Relaxed structures: TiPd3

In TiPd3, every Ti atom was replaced by Mg, Sc or La. Each began in the structure of TiPd3, and the atoms and the lattice relaxed within its symmetry.

TiPd3 (Pm-3m), relaxed in LDA+SOC (VASP):
{"group": "Pm-3m", "cell": {"a": 3.837}, "sites": [["Pd", "3c", 0, 0.5, 0.5], ["Ti", "1a", 0, 0, 0]]}

TiPd3 (Pm-3m), relaxed in PBE (CP2K):
{"group": "Pm-3m", "cell": {"a": 3.931}, "sites": [["Pd", "3c", 0, 0.5, 0.5], ["Ti", "1a", 0, 0, 0]]}

MgPd3 (Pm-3m), relaxed in LDA+SOC (VASP):
{"group": "Pm-3m", "cell": {"a": 3.869}, "sites": [["Mg", "1a", 0, 0, 0], ["Pd", "3c", 0, 0.5, 0.5]]}

MgPd3 (Pm-3m), relaxed in PBE (CP2K):
{"group": "Pm-3m", "cell": {"a": 3.99}, "sites": [["Mg", "1a", 0, 0, 0], ["Pd", "3c", 0, 0.5, 0.5]]}

ScPd3 (Pm-3m), relaxed in LDA+SOC (VASP):
{"group": "Pm-3m", "cell": {"a": 3.907}, "sites": [["Pd", "3c", 0, 0.5, 0.5], ["Sc", "1a", 0, 0, 0]]}

LaPd3 (Pm-3m), relaxed in LDA+SOC (VASP):
{"group": "Pm-3m", "cell": {"a": 4.114}, "sites": [["La", "1a", 0, 0, 0], ["Pd", "3c", 0, 0.5, 0.5]]}

MgPd3 (Pm-3m), held on the lattice of TiPd3, relaxed in PBEsol (our DFT code):
{"group": "Pm-3m", "cell": {"a": 3.867}, "sites": [["Mg", "1a", 0, 0, 0], ["Pd", "3c", 0, 0.5, 0.5]]}

MgPd3 (Pm-3m), held on the lattice of TiPd3, relaxed in LDA+SOC (VASP):
{"group": "Pm-3m", "cell": {"a": 3.837}, "sites": [["Mg", "1a", 0, 0, 0], ["Pd", "3c", 0, 0.5, 0.5]]}

MgPd3 (Pm-3m), held on the lattice of TiPd3, relaxed in r2SCAN (our DFT code):
{"group": "Pm-3m", "cell": {"a": 3.893}, "sites": [["Mg", "1a", 0, 0, 0], ["Pd", "3c", 0, 0.5, 0.5]]}

MgPd3 (Pm-3m), held on the lattice of TiPd3, relaxed in PBE (CP2K):
{"group": "Pm-3m", "cell": {"a": 3.931}, "sites": [["Mg", "1a", 0, 0, 0], ["Pd", "3c", 0, 0.5, 0.5]]}
